Crystal record: Ni3PdGeSi3 (Pm)

This crystal was built from Pt3PdGeSi3 (Pm; itself made from PtSi by substitution) by replacing Pt by Ni.

Structure relaxed by LDA in the program VASP. Relaxed separately: the machine-learned potential PET-OMat-S.

Computing times, on virtual CPUs of a shared server
Method | k-points | One run
LDA (VASP) | 7×10×6 | 2.8 min on 4 CPUs
r2SCAN (VASP) | 7×10×6 | 12 min on 6 CPUs
PET-OMat-S | n/a | under 1 s on 1 CPU
One run is the wall time to compute the 8-atom cell from scratch, at fixed geometry with those k-points, plus any analysis of its bands, orbitals and charges, which differs between methods.

The density of states is a broadened average over interpolated bands, and can be 20% or more from the value at the Fermi level itself. The properties listed below are for a state with no moment on Ni. A review of the runs doubts the density of states from LDA (VASP) and r2SCAN (VASP), as the k-mesh, or the interpolation on it, may be too coarse.

Method | Formation energy (eV/atom) | Volume per atom (Å³) | Bulk modulus (GPa) | Density of states at E_F (states/eV per atom)
LDA | −0.541 | 12.61 | n/a | 0.26
PET-OMat-S | −0.419 | 13.27 | 147 | n/a

It has no band gap in LDA.

At 0 K, PET-OMat-S finds no imaginary vibration in a supercell of 32 atoms.

The crystal is monoclinic (Pm). Its primitive cell in extended XYZ format, in Å:
8
Lattice="5.2516 0 0.0274 0 3.3571 0 0.0136 0 5.7199" pbc="T T T"
Si 3.591 0 0.619
Si 0.99 0 2.338
Si 4.242 1.679 3.268
Ge 1.777 1.679 5.286
Pd 5.248 0 4.664
Ni 2.677 0 3.871
Ni 2.575 1.679 1.806
Ni 5.214 1.679 1.165